Relaxed structures: CaAl2O4

In CaAl2O4, one Ca atom in 4 was replaced by Mn, Sn or Te. All runs used one cell of 28 atoms, in which the atoms and the lattice relaxed.

Mn substituting for Ca in CaAl2O4 (P21/m), 1 in 4, spin-polarized, relaxed in HSE06:
28
Lattice="-5.5345 3.7486 0.0046 5.5345 3.7486 -0.0046 1.3742 -3.7486 -6.8502" pbc="T T T"
O -0.715 -0.937 -6.366
O 4.838 -0.937 -6.35
O 2.061 -0.937 -6.326
O 2.065 2.811 -6.343
Al 2.08 0.915 -6.061
Al -3.455 0.959 -6.057
Al -0.722 0.938 -5.967
Al 4.812 0.936 -5.972
O 0.727 0.913 -4.762
O 0.727 4.71 -4.762
O 3.395 0.912 -4.734
O -2.139 0.962 -4.729
Mn 2.085 -0.937 -3.88
Ca 2.065 2.811 -3.913
Ca -0.687 0.933 -2.941
Ca -0.687 4.69 -2.941
O 0.681 -0.937 -2.125
O -2.06 2.811 -2.145
O 0.646 2.811 -2.078
O 3.512 2.811 -2.106
Al -3.447 2.811 -0.896
Al 2.096 2.811 -0.879
Al -0.712 2.811 -0.777
Al 4.833 2.811 -0.775
O -0.691 0.939 -0.518
O -3.457 4.691 -0.488
O -0.691 4.684 -0.518
O 2.078 4.681 -0.493

Mn substituting for Ca in CaAl2O4 (P21/m), 1 in 4, spin-polarized, relaxed in PBEsol:
28
Lattice="-5.545 3.7512 -0.0001 5.545 3.7512 0.0001 1.371 -3.7512 -6.8374" pbc="T T T"
O -0.723 -0.938 -6.351
O 2.059 -0.938 -6.309
O 4.84 -0.938 -6.331
O 2.064 2.813 -6.326
Al -0.731 0.94 -5.951
Al 2.076 0.913 -6.038
Al 4.814 0.935 -5.951
Al -3.469 0.963 -6.039
O 0.722 0.921 -4.74
O 3.393 0.914 -4.705
O -2.152 0.961 -4.706
O 0.722 4.705 -4.74
Ca 2.066 2.813 -3.9
Mn 2.098 -0.938 -3.846
Ca -0.689 0.932 -2.943
Ca -0.689 4.695 -2.943
O -2.065 2.813 -2.162
O 0.685 -0.938 -2.141
O 0.644 2.813 -2.09
O 3.523 2.813 -2.117
Al -3.455 2.813 -0.903
Al 2.1 2.813 -0.886
Al -0.713 2.813 -0.783
Al 4.843 2.813 -0.776
O -0.693 0.94 -0.526
O -3.463 4.694 -0.497
O -0.693 4.687 -0.526
O 2.082 4.684 -0.496

Mn substituting for Ca in CaAl2O4 (P21/m), 1 in 4, spin-polarized, relaxed in r2SCAN:
28
Lattice="-5.5453 3.7433 0.005 5.5453 3.7433 -0.005 1.3773 -3.7433 -6.8568" pbc="T T T"
O -0.715 -0.936 -6.372
O 4.849 -0.936 -6.356
O 2.065 -0.936 -6.333
O 2.069 2.807 -6.348
Al 2.085 0.913 -6.065
Al -3.461 0.959 -6.06
Al -0.723 0.937 -5.97
Al 4.822 0.935 -5.975
O 0.73 0.912 -4.765
O 0.73 4.703 -4.765
O 3.402 0.912 -4.738
O -2.143 0.96 -4.733
Mn 2.087 -0.936 -3.872
Ca 2.069 2.807 -3.913
Ca -0.688 0.932 -2.949
Ca -0.688 4.683 -2.949
O 0.683 -0.936 -2.13
O -2.065 2.807 -2.149
O 0.646 2.807 -2.083
O 3.52 2.807 -2.109
Al -3.454 2.807 -0.899
Al 2.1 2.807 -0.884
Al -0.714 2.807 -0.779
Al 4.843 2.807 -0.777
O -0.692 0.938 -0.52
O -3.464 4.684 -0.49
O -0.692 4.677 -0.52
O 2.082 4.674 -0.495

Mn substituting for Ca in CaAl2O4 (P21/m), 1 in 4, spin-polarized, relaxed in r2SCAN+rVV10:
28
Lattice="-5.536 3.7333 0.0058 5.536 3.7333 -0.0058 1.3761 -3.7333 -6.8405" pbc="T T T"
O -0.713 -0.933 -6.352
O 2.064 -0.933 -6.316
O 4.842 -0.933 -6.336
O 2.067 2.8 -6.331
Al -0.721 0.934 -5.952
Al 2.083 0.911 -6.05
Al 4.815 0.933 -5.958
Al -3.453 0.956 -6.044
O 0.731 0.908 -4.75
O 3.397 0.91 -4.724
O -2.139 0.957 -4.718
O 0.731 4.692 -4.75
Mn 2.079 -0.933 -3.864
Ca 2.066 2.8 -3.903
Ca -0.687 0.93 -2.942
Ca -0.687 4.67 -2.942
O 0.681 -0.933 -2.128
O -2.061 2.8 -2.147
O 0.644 2.8 -2.081
O 3.514 2.8 -2.107
Al -3.448 2.8 -0.899
Al 2.097 2.8 -0.885
Al -0.713 2.8 -0.778
Al 4.835 2.8 -0.777
O -0.692 0.935 -0.52
O -3.457 4.671 -0.492
O -0.692 4.665 -0.52
O 2.079 4.662 -0.498

Sn substituting for Ca in CaAl2O4 (P21/m), 1 in 4, relaxed in HSE06:
28
Lattice="-5.5728 3.7746 0.0061 5.5728 3.7746 -0.0061 1.3854 -3.7746 -7.0058" pbc="T T T"
O -0.696 -0.944 -6.51
O 2.085 -0.944 -6.525
O 4.843 -0.944 -6.538
O 2.079 2.831 -6.491
Al -3.481 0.937 -6.219
Al 2.092 0.95 -6.225
Al -0.725 0.947 -6.126
Al 4.848 0.941 -6.132
O -2.127 0.895 -4.883
O 0.707 1.015 -4.922
O 3.446 0.992 -4.889
O 0.707 4.647 -4.922
Ca 2.08 2.831 -4.021
Sn 2.117 -0.944 -3.947
Ca -0.678 0.932 -2.993
Ca -0.678 4.73 -2.993
O 0.636 -0.944 -2.058
O -2.032 2.831 -2.093
O 0.657 2.831 -2.123
O 3.524 2.831 -2.145
Al -3.47 2.831 -0.852
Al 2.105 2.831 -0.913
Al -0.7 2.831 -0.775
Al 4.843 2.831 -0.774
O -0.697 0.943 -0.517
O -3.483 4.713 -0.487
O -0.697 4.719 -0.517
O 2.089 4.724 -0.493

Sn substituting for Ca in CaAl2O4 (P21/m), 1 in 4, relaxed in PBEsol:
28
Lattice="-5.586 3.7763 0.0063 5.586 3.7763 -0.0063 1.3889 -3.7763 -6.9964" pbc="T T T"
O -0.694 -0.944 -6.495
O 2.094 -0.944 -6.515
O 4.854 -0.944 -6.52
O 2.085 2.832 -6.478
Al -3.485 0.938 -6.201
Al 2.101 0.95 -6.208
Al -0.725 0.945 -6.11
Al 4.861 0.943 -6.116
O -2.13 0.883 -4.862
O 0.711 1.017 -4.898
O 3.456 1.005 -4.868
O 0.711 4.647 -4.898
Ca 2.086 2.832 -4.008
Sn 2.098 -0.944 -3.936
Ca -0.69 0.938 -2.996
Ca -0.69 4.727 -2.996
O 3.536 2.832 -2.157
O 0.636 -0.944 -2.072
O -2.031 2.832 -2.102
O 0.657 2.832 -2.136
Al -3.475 2.832 -0.859
Al 2.111 2.832 -0.921
Al -0.699 2.832 -0.781
Al 4.854 2.832 -0.779
O -0.698 0.943 -0.522
O -3.489 4.715 -0.493
O -0.698 4.722 -0.522
O 2.097 4.726 -0.5

Sn substituting for Ca in CaAl2O4 (P21/m), 1 in 4, relaxed in r2SCAN:
28
Lattice="-5.5837 3.769 0.0056 5.5837 3.769 -0.0056 1.3874 -3.769 -7.0143" pbc="T T T"
O -0.696 -0.942 -6.517
O 2.089 -0.942 -6.535
O 4.852 -0.942 -6.545
O 2.082 2.827 -6.499
Al -3.488 0.938 -6.224
Al 2.096 0.946 -6.229
Al -0.727 0.946 -6.131
Al 4.857 0.939 -6.137
O -2.131 0.888 -4.89
O 0.707 1.018 -4.928
O 3.453 0.997 -4.895
O 0.707 4.635 -4.928
Ca 2.084 2.827 -4.021
Sn 2.116 -0.942 -3.93
Ca -0.681 0.932 -3.005
Ca -0.681 4.722 -3.005
O 0.64 -0.942 -2.062
O -2.037 2.827 -2.095
O 0.657 2.827 -2.128
O 3.533 2.827 -2.149
Al -3.477 2.827 -0.85
Al 2.108 2.827 -0.917
Al -0.7 2.827 -0.778
Al 4.853 2.827 -0.776
O -0.698 0.941 -0.521
O -3.49 4.706 -0.489
O -0.698 4.712 -0.521
O 2.094 4.717 -0.495

Sn substituting for Ca in CaAl2O4 (P21/m), 1 in 4, relaxed in r2SCAN+rVV10:
28
Lattice="-5.5747 3.7584 0.0053 5.5747 3.7584 -0.0053 1.3848 -3.7584 -6.9969" pbc="T T T"
O -0.695 -0.94 -6.497
O 2.086 -0.94 -6.517
O 4.843 -0.94 -6.525
O 2.079 2.819 -6.481
Al -3.482 0.936 -6.207
Al 2.093 0.944 -6.212
Al -0.726 0.943 -6.114
Al 4.849 0.936 -6.119
O -2.127 0.884 -4.875
O 0.706 1.017 -4.912
O 3.447 0.995 -4.88
O 0.706 4.621 -4.912
Ca 2.08 2.819 -4.009
Sn 2.11 -0.94 -3.918
Ca -0.682 0.93 -3
Ca -0.682 4.708 -3
O 0.638 -0.94 -2.06
O -2.033 2.819 -2.093
O 0.655 2.819 -2.127
O 3.527 2.819 -2.147
Al -3.471 2.819 -0.851
Al 2.105 2.819 -0.918
Al -0.699 2.819 -0.777
Al 4.845 2.819 -0.775
O -0.697 0.939 -0.522
O -3.484 4.693 -0.493
O -0.697 4.699 -0.522
O 2.091 4.703 -0.498

Te substituting for Ca in CaAl2O4 (P21/m), 1 in 4, relaxed in HSE06 (doubtful: the result may have an error that comes from the set-up or the analysis):
28
Lattice="-5.5834 3.7754 -0.0484 5.5825 3.7743 -0.0657 1.3915 -3.6667 -7.0247" pbc="T T T"
O -0.682 -0.783 -6.589
O 2.094 -0.817 -6.628
O 4.849 -0.779 -6.62
O 2.07 2.994 -6.623
Al 2.092 -2.665 -6.314
Al 2.098 1.003 -6.216
Al -0.697 1.14 -6.239
Al 4.832 1.114 -6.24
O -2.127 1.065 -4.992
O 6.293 1.057 -5.044
O 0.681 1.214 -5.033
O 3.485 1.213 -4.998
Ca 2.08 2.909 -4.108
Te -3.5 2.155 -3.614
Ca -0.483 0.877 -3.079
Ca -0.912 4.667 -3.129
O 0.629 2.81 -2.202
O 3.545 2.81 -2.205
O -4.915 2.866 -2.114
O -2.082 2.855 -2.148
Al 2.097 2.878 -0.986
Al 4.844 2.832 -0.822
Al -3.492 2.859 -0.794
Al -0.688 2.85 -0.836
O -0.708 0.965 -0.567
O -3.481 4.742 -0.569
O -0.7 4.739 -0.609
O 2.073 4.759 -0.554

Te substituting for Ca in CaAl2O4 (P21/m), 1 in 4, relaxed in PBEsol (doubtful: the result may have an error that comes from the set-up or the analysis):
28
Lattice="-5.5977 3.7763 -0.0366 5.5966 3.7749 -0.0525 1.3942 -3.6909 -7.0296" pbc="T T T"
O -0.683 -0.808 -6.577
O 2.1 -0.843 -6.617
O 4.858 -0.805 -6.608
O 2.076 2.965 -6.6
Al 2.099 -2.696 -6.314
Al 2.103 0.981 -6.195
Al -0.697 1.111 -6.222
Al 4.841 1.088 -6.224
O -2.133 1.019 -4.974
O 6.308 1.015 -5.023
O 0.681 1.191 -5.004
O 3.493 1.19 -4.969
Ca 2.086 2.892 -4.086
Te -3.513 2.146 -3.618
Ca -0.505 0.884 -3.073
Ca -0.9 4.672 -3.112
O 0.629 2.81 -2.205
O 3.556 2.811 -2.208
O 0.661 -0.892 -2.076
O -2.078 2.873 -2.145
Al 2.102 2.88 -0.986
Al 4.854 2.832 -0.817
Al -3.499 2.862 -0.799
Al -0.687 2.851 -0.831
O -0.712 0.964 -0.568
O -3.488 4.744 -0.56
O -0.699 4.74 -0.596
O 2.078 4.76 -0.544

Te substituting for Ca in CaAl2O4 (P21/m), 1 in 4, relaxed in r2SCAN (doubtful: the result may have an error that comes from the set-up or the analysis):
28
Lattice="-5.5947 3.7693 -0.0436 5.5938 3.7682 -0.0607 1.3941 -3.6703 -7.0441" pbc="T T T"
O -0.683 -0.792 -6.602
O 2.098 -0.825 -6.642
O 4.859 -0.789 -6.635
O 2.075 2.976 -6.632
Al 2.097 -2.673 -6.33
Al 4.841 1.1 -6.25
Al 2.102 0.995 -6.226
Al -0.697 1.126 -6.248
O 6.305 1.036 -5.057
O -2.131 1.043 -5.006
O 0.681 1.203 -5.04
O 3.493 1.201 -5.006
Ca 2.085 2.895 -4.106
Te -3.509 2.156 -3.621
Ca -0.5 0.878 -3.089
Ca -0.899 4.66 -3.135
O 0.629 2.805 -2.203
O 3.553 2.805 -2.206
O 0.667 -0.9 -2.066
O -2.083 2.859 -2.142
Al 2.101 2.872 -0.987
Al -0.688 2.846 -0.834
Al 4.852 2.827 -0.822
Al -3.498 2.856 -0.794
O -0.709 0.963 -0.567
O -3.488 4.734 -0.563
O -0.701 4.731 -0.604
O 2.078 4.751 -0.55

Te substituting for Ca in CaAl2O4 (P21/m), 1 in 4, relaxed in r2SCAN+rVV10 (doubtful: the result may have an error that comes from the set-up or the analysis):
28
Lattice="-5.5855 3.7578 -0.0391 5.5846 3.7566 -0.0556 1.3914 -3.6677 -7.0289" pbc="T T T"
O -0.682 -0.799 -6.58
O 2.094 -0.833 -6.621
O 4.85 -0.796 -6.613
O 2.071 2.956 -6.607
Al 2.093 -2.675 -6.314
Al 2.099 0.984 -6.204
Al -0.697 1.112 -6.226
Al 4.832 1.086 -6.228
O -2.127 1.028 -4.989
O 6.293 1.021 -5.037
O 0.68 1.189 -5.018
O 3.486 1.187 -4.985
Ca 2.081 2.88 -4.088
Te -3.504 2.151 -3.611
Ca -0.512 0.876 -3.08
Ca -0.886 4.645 -3.121
O 0.627 2.798 -2.197
O 3.548 2.799 -2.201
O 0.665 -0.895 -2.065
O -2.079 2.852 -2.136
Al 2.098 2.863 -0.984
Al -3.491 2.848 -0.792
Al -0.686 2.837 -0.829
Al 4.844 2.818 -0.817
O -0.709 0.959 -0.567
O -3.483 4.72 -0.562
O -0.699 4.717 -0.599
O 2.075 4.736 -0.547
